Relaxed structures: Cd2Zn3S4Se

Hydrostatic pressure was applied to Cd2Zn3S4Se. The atoms and the lattice relaxed at each pressure.

Cd2Zn3S4Se (R3m), relaxed in r2SCAN (VASP):
{"group": "R3m", "cell": {"a": 3.975, "c": 49.25}, "sites": [["Cd", "3a", 0, 0, 0.3972], ["Cd", "3a", 0, 0, 0.8023], ["S", "3a", 0, 0, 0.1559], ["S", "3a", 0, 0, 0.3457], ["S", "3a", 0, 0, 0.5506], ["S", "3a", 0, 0, 0.751], ["Se", "3a", 0, 0, 0.9484], ["Zn", "3a", 0, 0, 0.203], ["Zn", "3a", 0, 0, 0.5978], ["Zn", "3a", 0, 0, 0.9981]]}

Cd2Zn3S4Se (R3m), relaxed in WC (SIESTA):
{"group": "R3m", "cell": {"a": 3.941, "c": 48.737}, "sites": [["Cd", "3a", 0, 0, 0.1978], ["Cd", "3a", 0, 0, 0.6027], ["S", "3a", 0, 0, 0.2491], ["S", "3a", 0, 0, 0.4499], ["S", "3a", 0, 0, 0.6542], ["S", "3a", 0, 0, 0.8444], ["Se", "3a", 0, 0, 0.0514], ["Zn", "3a", 0, 0, 0.0012], ["Zn", "3a", 0, 0, 0.4025], ["Zn", "3a", 0, 0, 0.7969]]}

Cd2Zn3S4Se (R3m), at 0.5 GPa, relaxed in r2SCAN (VASP):
{"group": "R3m", "cell": {"a": 3.965, "c": 49.154}, "sites": [["Cd", "3a", 0, 0, 0.1977], ["Cd", "3a", 0, 0, 0.6029], ["S", "3a", 0, 0, 0.2489], ["S", "3a", 0, 0, 0.4494], ["S", "3a", 0, 0, 0.6544], ["S", "3a", 0, 0, 0.8441], ["Se", "3a", 0, 0, 0.0516], ["Zn", "3a", 0, 0, 0.0018], ["Zn", "3a", 0, 0, 0.4022], ["Zn", "3a", 0, 0, 0.7969]]}

Cd2Zn3S4Se (R3m), at 0.5 GPa, relaxed in PBEsol (VASP):
{"group": "R3m", "cell": {"a": 3.94, "c": 48.794}, "sites": [["Cd", "3a", 0, 0, 0.1978], ["Cd", "3a", 0, 0, 0.6028], ["S", "3a", 0, 0, 0.249], ["S", "3a", 0, 0, 0.4496], ["S", "3a", 0, 0, 0.6543], ["S", "3a", 0, 0, 0.8442], ["Se", "3a", 0, 0, 0.0515], ["Zn", "3a", 0, 0, 0.0017], ["Zn", "3a", 0, 0, 0.4022], ["Zn", "3a", 0, 0, 0.7969]]}

Cd2Zn3S4Se (R3m), at 0.5 GPa, relaxed in WC (SIESTA):
{"group": "R3m", "cell": {"a": 3.932, "c": 48.64}, "sites": [["Cd", "3a", 0, 0, 0.3973], ["Cd", "3a", 0, 0, 0.8022], ["S", "3a", 0, 0, 0.1557], ["S", "3a", 0, 0, 0.3458], ["S", "3a", 0, 0, 0.5501], ["S", "3a", 0, 0, 0.751], ["Se", "3a", 0, 0, 0.9486], ["Zn", "3a", 0, 0, 0.2031], ["Zn", "3a", 0, 0, 0.5974], ["Zn", "3a", 0, 0, 0.9988]]}

Cd2Zn3S4Se (R3m), at 1 GPa, relaxed in r2SCAN (VASP):
{"group": "R3m", "cell": {"a": 3.954, "c": 49.058}, "sites": [["Cd", "3a", 0, 0, 0.3971], ["Cd", "3a", 0, 0, 0.8023], ["S", "3a", 0, 0, 0.156], ["S", "3a", 0, 0, 0.3456], ["S", "3a", 0, 0, 0.5506], ["S", "3a", 0, 0, 0.7511], ["Se", "3a", 0, 0, 0.9484], ["Zn", "3a", 0, 0, 0.2031], ["Zn", "3a", 0, 0, 0.5978], ["Zn", "3a", 0, 0, 0.9981]]}

Cd2Zn3S4Se (R3m), at 1 GPa, relaxed in PBEsol (VASP):
{"group": "R3m", "cell": {"a": 3.93, "c": 48.697}, "sites": [["Cd", "3a", 0, 0, 0.3971], ["Cd", "3a", 0, 0, 0.8022], ["S", "3a", 0, 0, 0.1558], ["S", "3a", 0, 0, 0.3457], ["S", "3a", 0, 0, 0.5504], ["S", "3a", 0, 0, 0.751], ["Se", "3a", 0, 0, 0.9485], ["Zn", "3a", 0, 0, 0.2031], ["Zn", "3a", 0, 0, 0.5978], ["Zn", "3a", 0, 0, 0.9983]]}

Cd2Zn3S4Se (R3m), at 1 GPa, relaxed in WC (SIESTA):
{"group": "R3m", "cell": {"a": 3.923, "c": 48.542}, "sites": [["Cd", "3a", 0, 0, 0.1978], ["Cd", "3a", 0, 0, 0.6027], ["S", "3a", 0, 0, 0.249], ["S", "3a", 0, 0, 0.4499], ["S", "3a", 0, 0, 0.6542], ["S", "3a", 0, 0, 0.8443], ["Se", "3a", 0, 0, 0.0514], ["Zn", "3a", 0, 0, 0.0012], ["Zn", "3a", 0, 0, 0.4026], ["Zn", "3a", 0, 0, 0.7969]]}

Cd2Zn3S4Se (R3m), at 1.5 GPa, relaxed in r2SCAN (VASP):
{"group": "R3m", "cell": {"a": 3.945, "c": 48.964}, "sites": [["Cd", "3a", 0, 0, 0.1978], ["Cd", "3a", 0, 0, 0.603], ["S", "3a", 0, 0, 0.2489], ["S", "3a", 0, 0, 0.4494], ["S", "3a", 0, 0, 0.6544], ["S", "3a", 0, 0, 0.844], ["Se", "3a", 0, 0, 0.0516], ["Zn", "3a", 0, 0, 0.0019], ["Zn", "3a", 0, 0, 0.4022], ["Zn", "3a", 0, 0, 0.7968]]}

Cd2Zn3S4Se (R3m), at 1.5 GPa, relaxed in PBEsol (VASP):
{"group": "R3m", "cell": {"a": 3.92, "c": 48.603}, "sites": [["Cd", "3a", 0, 0, 0.3971], ["Cd", "3a", 0, 0, 0.8022], ["S", "3a", 0, 0, 0.1559], ["S", "3a", 0, 0, 0.3457], ["S", "3a", 0, 0, 0.5504], ["S", "3a", 0, 0, 0.751], ["Se", "3a", 0, 0, 0.9485], ["Zn", "3a", 0, 0, 0.2031], ["Zn", "3a", 0, 0, 0.5978], ["Zn", "3a", 0, 0, 0.9983]]}

Cd2Zn3S4Se (R3m), at 1.5 GPa, relaxed in WC (SIESTA):
{"group": "R3m", "cell": {"a": 3.915, "c": 48.445}, "sites": [["Cd", "3a", 0, 0, 0.1979], ["Cd", "3a", 0, 0, 0.6028], ["S", "3a", 0, 0, 0.249], ["S", "3a", 0, 0, 0.4499], ["S", "3a", 0, 0, 0.6542], ["S", "3a", 0, 0, 0.8443], ["Se", "3a", 0, 0, 0.0514], ["Zn", "3a", 0, 0, 0.0011], ["Zn", "3a", 0, 0, 0.4026], ["Zn", "3a", 0, 0, 0.7968]]}
